Ba2LaRh (P4/nmm)

The starting structure is a calculated one from the Alexandria database (agm005727916).

Structure relaxed by r2SCAN in our DFT code. Relaxed separately: PBEsol (our DFT code), the machine-learned potential PET-OMat-S and r2SCAN+rVV10 (our DFT code).

Computing times, on virtual CPUs of a shared AMD EPYC server
Method | k-points | One run
r2SCAN (our DFT code) | 6×6×2 | 74 s on 1 CPU
r2SCAN (VASP) | 6×6×2 | not given
PBEsol (our DFT code) | 6×6×2 | 35 s on 1 CPU
r2SCAN+rVV10 (our DFT code) | 6×6×2 | 53 s on 1 CPU
HSE06 (VASP) | 4×4×1 | not given
PET-OMat-S | n/a | under 1 s on 1 CPU
One run is the wall time to compute the 8-atom cell from scratch, at fixed geometry with those k-points, plus any analysis of its bands, orbitals and charges, which differs between methods. Semilocal runs correct the energies, forces and stresses of HSE06 (VASP) for a coarse k-mesh, and a single run's time leaves them out.

Property | r2SCAN | PBEsol | PET-OMat-S | r2SCAN+rVV10
Formation energy (eV/atom) | −0.354 | −0.294 | −0.327 | −0.329
Volume per atom (Å³) | 43.32 | 39.73 | 43.17 | 42.27
Bulk modulus (GPa) | n/a | 20 | 17 | n/a
Shear modulus (GPa) | n/a | 12 | 10 | n/a
Debye temperature from elasticity (K) | n/a | 143 | 135 | n/a
Highest TO phonon at Γ (cm⁻¹) | n/a | 111 | 113 | n/a

It has no band gap in r2SCAN. r2SCAN-L in the program VASP has no result, as it failed a test of convergence.

At 0 K, PBEsol finds no imaginary vibration at the zone centre.

The crystal is tetragonal (P4/nmm). Its primitive cell in POSCAR format:
Ba2LaRh
1.0
4.1626 0 0
0 4.1626 0
0 0 19.9998
Rh Ba La
2 4 2
Direct
0.5 0 0.5798
0 0.5 0.4202
0.5 0 0.0907
0 0.5 0.9093
0.5 0 0.7249
0 0.5 0.2751
0.5 0 0.4324
0 0.5 0.5676